Relaxed structures: BiInO3

Biaxial strain was applied to BiInO3 in the (001) plane. Positive strain is tensile. The atoms and the rest of the lattice relaxed, so that the only stress is the imposed one.

BiInO3 (Pnma), +1% biaxial strain in the (001) plane, relaxed in PBE (VASP):
{"group": "Pnma", "cell": {"a": 6.157, "b": 8.301, "c": 5.626}, "sites": [["Bi", "4c", 0.0422, 0.75, 0.9871], ["In", "4b", 0, 0, 0.5], ["O", "4c", 0.0503, 0.25, 0.6324], ["O", "8d", 0.1838, 0.0592, 0.1709]]}

BiInO3 (Pnma), +2% biaxial strain in the (001) plane, relaxed in PBE (VASP):
{"group": "Pnma", "cell": {"a": 6.218, "b": 8.383, "c": 5.576}, "sites": [["Bi", "4c", 0.0406, 0.75, 0.9857], ["In", "4b", 0, 0, 0.5], ["O", "4c", 0.0506, 0.25, 0.6315], ["O", "8d", 0.1834, 0.0597, 0.1698]]}

BiInO3 (Pnma), +3% biaxial strain in the (001) plane, relaxed in PBE (VASP):
{"group": "Pnma", "cell": {"a": 6.279, "b": 8.465, "c": 5.526}, "sites": [["Bi", "4c", 0.0388, 0.75, 0.9839], ["In", "4b", 0, 0, 0.5], ["O", "4c", 0.0509, 0.25, 0.631], ["O", "8d", 0.1832, 0.0605, 0.1693]]}

BiInO3 (Pnma), +3% biaxial strain in the (001) plane, other dimensions held, relaxed in PBE (VASP):
{"group": "Pnma", "cell": {"a": 6.279, "b": 8.465, "c": 5.679}, "sites": [["Bi", "4c", 0.0341, 0.75, 0.9869], ["In", "4b", 0, 0, 0.5], ["O", "4c", 0.0509, 0.25, 0.6334], ["O", "8d", 0.1842, 0.061, 0.1713]]}
